Relaxed structures: ScInN2

In ScInN2, one Sc atom in 8 (site 2 of 2) was replaced by Al, Ca or Y. All runs used one cell of 32 atoms, in which the atoms and the lattice relaxed.

ScInN2 (P3m1), relaxed in r2SCAN:
{"group": "P3m1", "cell": {"a": 3.566, "c": 10.794}, "sites": [["In", "1a", 0, 0, 0.2457], ["In", "1b", "1/3", "2/3", 0.508], ["N", "1a", 0, 0, 0.0421], ["N", "1a", 0, 0, 0.5668], ["N", "1b", "1/3", "2/3", 0.3041], ["N", "1b", "1/3", "2/3", 0.8093], ["Sc", "1a", 0, 0, 0.7626], ["Sc", "1b", "1/3", "2/3", 0.0015]]}

ScInN2 (P3m1), relaxed in r2SCAN+D3(BJ)-ATM:
{"group": "P3m1", "cell": {"a": 3.564, "c": 10.715}, "sites": [["In", "1a", 0, 0, 0.2458], ["In", "1c", "2/3", "1/3", 0.5087], ["N", "1a", 0, 0, 0.041], ["N", "1a", 0, 0, 0.5665], ["N", "1c", "2/3", "1/3", 0.3034], ["N", "1c", "2/3", "1/3", 0.8089], ["Sc", "1a", 0, 0, 0.7635], ["Sc", "1c", "2/3", "1/3", 0.002]]}

Al substituting for Sc (site 2 of 2) in ScInN2 (P3m1), 1 in 8, relaxed in r2SCAN:
{"group": "P3m1", "cell": {"a": 7.082, "c": 10.747}, "sites": [["Al", "1a", 0, 0, 0.0088], ["In", "1a", 0, 0, 0.4884], ["In", "1c", "2/3", "1/3", 0.7521], ["In", "3d", 0.0024, 0.5012, 0.4932], ["In", "3d", 0.1633, 0.3266, 0.7588], ["N", "1a", 0, 0, 0.1851], ["N", "1a", 0, 0, 0.6902], ["N", "1c", "2/3", "1/3", 0.4355], ["N", "1c", "2/3", "1/3", 0.9567], ["N", "3d", 0.0032, 0.5016, 0.699], ["N", "3d", 0.1544, 0.3088, 0.9636], ["N", "3d", 0.1672, 0.3344, 0.4295], ["N", "3d", 0.501, 0.002, 0.1878], ["Sc", "1c", "2/3", "1/3", 0.2385], ["Sc", "3d", 0.166, 0.3321, 0.2325], ["Sc", "3d", 0.5014, 0.0028, 0.9971]]}

Al substituting for Sc (site 2 of 2) in ScInN2 (P3m1), 1 in 8, relaxed in PBEsol:
{"group": "P3m1", "cell": {"a": 7.067, "c": 10.657}, "sites": [["Al", "1a", 0, 0, 0.0091], ["In", "1a", 0, 0, 0.4871], ["In", "1c", "2/3", "1/3", 0.7531], ["In", "3d", 0.0021, 0.5011, 0.4922], ["In", "3d", 0.1634, 0.3267, 0.7593], ["N", "1a", 0, 0, 0.187], ["N", "1a", 0, 0, 0.6907], ["N", "1c", "2/3", "1/3", 0.4343], ["N", "1c", "2/3", "1/3", 0.9593], ["N", "3d", 0.003, 0.5015, 0.6996], ["N", "3d", 0.155, 0.3099, 0.9655], ["N", "3d", 0.1673, 0.3346, 0.4289], ["N", "3d", 0.5009, 0.0019, 0.1877], ["Sc", "1c", "2/3", "1/3", 0.2364], ["Sc", "3d", 0.1662, 0.3324, 0.2311], ["Sc", "3d", 0.5012, 0.0024, 0.9967]]}

Al substituting for Sc (site 2 of 2) in ScInN2 (P3m1), 1 in 8, relaxed in r2SCAN+D3(BJ)-ATM:
{"group": "P3m1", "cell": {"a": 7.075, "c": 10.685}, "sites": [["Al", "1a", 0, 0, 0.0089], ["In", "1a", 0, 0, 0.4875], ["In", "1c", "2/3", "1/3", 0.752], ["In", "3d", 0.0024, 0.5012, 0.4928], ["In", "3d", 0.1632, 0.3264, 0.7587], ["N", "1a", 0, 0, 0.1859], ["N", "1a", 0, 0, 0.6902], ["N", "1c", "2/3", "1/3", 0.4357], ["N", "1c", "2/3", "1/3", 0.9574], ["N", "3d", 0.0033, 0.5016, 0.6996], ["N", "3d", 0.1543, 0.3086, 0.9643], ["N", "3d", 0.1673, 0.3346, 0.4297], ["N", "3d", 0.501, 0.002, 0.1879], ["Sc", "1c", "2/3", "1/3", 0.2378], ["Sc", "3d", 0.1661, 0.3322, 0.2319], ["Sc", "3d", 0.5013, 0.0027, 0.9966]]}

Al substituting for Sc (site 2 of 2) in ScInN2 (P3m1), 1 in 8, relaxed in HSE06:
{"group": "P3m1", "cell": {"a": 7.059, "c": 10.754}, "sites": [["Al", "1a", 0, 0, 0.0083], ["In", "1a", 0, 0, 0.4892], ["In", "1c", "2/3", "1/3", 0.752], ["In", "3d", 0.0023, 0.5012, 0.4934], ["In", "3d", 0.1634, 0.3268, 0.7584], ["N", "1a", 0, 0, 0.1847], ["N", "1a", 0, 0, 0.6903], ["N", "1c", "2/3", "1/3", 0.4358], ["N", "1c", "2/3", "1/3", 0.9556], ["N", "3d", 0.003, 0.5015, 0.6984], ["N", "3d", 0.1549, 0.3098, 0.9623], ["N", "3d", 0.1671, 0.3342, 0.43], ["N", "3d", 0.501, 0.0019, 0.1879], ["Sc", "1c", "2/3", "1/3", 0.2394], ["Sc", "3d", 0.166, 0.332, 0.2334], ["Sc", "3d", 0.5015, 0.003, 0.9977]]}

Ca substituting for Sc (site 2 of 2) in ScInN2 (P3m1), 1 in 8, spin-polarized, relaxed in r2SCAN:
{"group": "P3m1", "cell": {"a": 7.134, "c": 11.004}, "sites": [["Ca", "1a", 0, 0, 0.9928], ["In", "1a", 0, 0, 0.4928], ["In", "1c", "2/3", "1/3", 0.7554], ["In", "3d", 0.1685, 0.3369, 0.7511], ["In", "3d", 0.5008, 0.0015, 0.493], ["N", "1a", 0, 0, 0.205], ["N", "1a", 0, 0, 0.6956], ["N", "1c", "2/3", "1/3", 0.432], ["N", "1c", "2/3", "1/3", 0.9546], ["N", "3d", 0.1671, 0.3342, 0.4365], ["N", "3d", 0.1797, 0.3594, 0.9476], ["N", "3d", 0.5, 0.0001, 0.1919], ["N", "3d", 0.5013, 0.0027, 0.6915], ["Sc", "1c", "2/3", "1/3", 0.2397], ["Sc", "3d", 0, 0.5, 0.0018], ["Sc", "3d", 0.1658, 0.3316, 0.244]]}

Ca substituting for Sc (site 2 of 2) in ScInN2 (P3m1), 1 in 8, spin-polarized, relaxed in PBEsol:
{"group": "P3m1", "cell": {"a": 7.115, "c": 10.9}, "sites": [["Ca", "1a", 0, 0, 0.9928], ["In", "1a", 0, 0, 0.4915], ["In", "1c", "2/3", "1/3", 0.7563], ["In", "3d", 0.1684, 0.3367, 0.7528], ["In", "3d", 0.5007, 0.0015, 0.492], ["N", "1a", 0, 0, 0.2056], ["N", "1a", 0, 0, 0.6959], ["N", "1c", "2/3", "1/3", 0.4312], ["N", "1c", "2/3", "1/3", 0.9565], ["N", "3d", 0.1672, 0.3344, 0.4354], ["N", "3d", 0.1791, 0.3581, 0.9505], ["N", "3d", 0.5, 0, 0.1919], ["N", "3d", 0.5013, 0.0025, 0.692], ["Sc", "1c", "2/3", "1/3", 0.2377], ["Sc", "3d", 0.0007, 0.5003, 0.001], ["Sc", "3d", 0.1662, 0.3324, 0.2419]]}

Ca substituting for Sc (site 2 of 2) in ScInN2 (P3m1), 1 in 8, spin-polarized, relaxed in r2SCAN+D3(BJ)-ATM:
{"group": "P3m1", "cell": {"a": 7.127, "c": 10.943}, "sites": [["Ca", "1a", 0, 0, 0.992], ["In", "1a", 0, 0, 0.4924], ["In", "1c", "2/3", "1/3", 0.7553], ["In", "3d", 0.1685, 0.337, 0.7509], ["In", "3d", 0.5008, 0.0015, 0.4925], ["N", "1a", 0, 0, 0.2048], ["N", "1a", 0, 0, 0.6961], ["N", "1c", "2/3", "1/3", 0.4322], ["N", "1c", "2/3", "1/3", 0.9552], ["N", "3d", 0.1671, 0.3342, 0.4366], ["N", "3d", 0.1796, 0.3593, 0.9483], ["N", "3d", 0.5, 0.0001, 0.1922], ["N", "3d", 0.5014, 0.0027, 0.6919], ["Sc", "1c", "2/3", "1/3", 0.2394], ["Sc", "3d", 0.1658, 0.3316, 0.2435], ["Sc", "3d", 0.5001, 0.0002, 0.0016]]}

Y substituting for Sc (site 2 of 2) in ScInN2 (P3m1), 1 in 8, relaxed in r2SCAN:
{"group": "P3m1", "cell": {"a": 7.157, "c": 10.898}, "sites": [["In", "1a", 0, 0, 0.4951], ["In", "1c", "2/3", "1/3", 0.7558], ["In", "3d", 0.1692, 0.3384, 0.7505], ["In", "3d", 0.5011, 0.0021, 0.4919], ["N", "1a", 0, 0, 0.1986], ["N", "1a", 0, 0, 0.6996], ["N", "1c", "2/3", "1/3", 0.4309], ["N", "1c", "2/3", "1/3", 0.9576], ["N", "3d", 0.0014, 0.5007, 0.1921], ["N", "3d", 0.1665, 0.333, 0.4364], ["N", "3d", 0.1751, 0.3502, 0.9512], ["N", "3d", 0.5013, 0.0027, 0.6927], ["Sc", "1c", "2/3", "1/3", 0.2371], ["Sc", "3d", 0.0026, 0.5013, 0.9997], ["Sc", "3d", 0.167, 0.334, 0.243], ["Y", "1a", 0, 0, 0.9925]]}

Y substituting for Sc (site 2 of 2) in ScInN2 (P3m1), 1 in 8, relaxed in PBEsol:
{"group": "P3m1", "cell": {"a": 7.14, "c": 10.789}, "sites": [["In", "1a", 0, 0, 0.4941], ["In", "1c", "2/3", "1/3", 0.7566], ["In", "3d", 0.1693, 0.3386, 0.7512], ["In", "3d", 0.501, 0.0021, 0.4906], ["N", "1a", 0, 0, 0.1981], ["N", "1a", 0, 0, 0.7007], ["N", "1c", "2/3", "1/3", 0.4302], ["N", "1c", "2/3", "1/3", 0.9602], ["N", "3d", 0.0014, 0.5007, 0.1924], ["N", "3d", 0.1664, 0.3328, 0.4356], ["N", "3d", 0.1751, 0.3502, 0.9537], ["N", "3d", 0.5014, 0.0027, 0.6934], ["Sc", "1c", "2/3", "1/3", 0.2354], ["Sc", "3d", 0.0024, 0.5012, 0.9997], ["Sc", "3d", 0.167, 0.3339, 0.2411], ["Y", "1a", 0, 0, 0.9916]]}

Y substituting for Sc (site 2 of 2) in ScInN2 (P3m1), 1 in 8, relaxed in r2SCAN+D3(BJ)-ATM:
{"group": "P3m1", "cell": {"a": 7.151, "c": 10.83}, "sites": [["In", "1a", 0, 0, 0.4947], ["In", "1c", "2/3", "1/3", 0.7557], ["In", "3d", 0.1693, 0.3386, 0.7503], ["In", "3d", 0.5011, 0.0022, 0.4913], ["N", "1a", 0, 0, 0.1987], ["N", "1a", 0, 0, 0.7004], ["N", "1c", "2/3", "1/3", 0.4311], ["N", "1c", "2/3", "1/3", 0.9585], ["N", "3d", 0.0014, 0.5007, 0.1925], ["N", "3d", 0.1665, 0.3329, 0.4366], ["N", "3d", 0.1752, 0.3503, 0.9519], ["N", "3d", 0.5014, 0.0028, 0.6931], ["Sc", "1c", "2/3", "1/3", 0.2365], ["Sc", "3d", 0.0026, 0.5013, 0.9995], ["Sc", "3d", 0.167, 0.3339, 0.2424], ["Y", "1a", 0, 0, 0.9917]]}

Y substituting for Sc (site 2 of 2) in ScInN2 (P3m1), 1 in 8, relaxed in HSE06:
{"group": "P3m1", "cell": {"a": 7.132, "c": 10.904}, "sites": [["In", "1a", 0, 0, 0.4951], ["In", "1c", "2/3", "1/3", 0.7553], ["In", "3d", 0.1691, 0.3381, 0.7505], ["In", "3d", 0.501, 0.002, 0.4925], ["N", "1a", 0, 0, 0.1985], ["N", "1a", 0, 0, 0.6988], ["N", "1c", "2/3", "1/3", 0.4315], ["N", "1c", "2/3", "1/3", 0.9564], ["N", "3d", 0.0013, 0.5007, 0.1919], ["N", "3d", 0.1666, 0.3331, 0.4365], ["N", "3d", 0.1749, 0.3498, 0.9504], ["N", "3d", 0.5012, 0.0024, 0.6925], ["Sc", "1c", "2/3", "1/3", 0.2381], ["Sc", "3d", 0.0026, 0.5013, 0.9998], ["Sc", "3d", 0.167, 0.3341, 0.2436], ["Y", "1a", 0, 0, 0.9932]]}
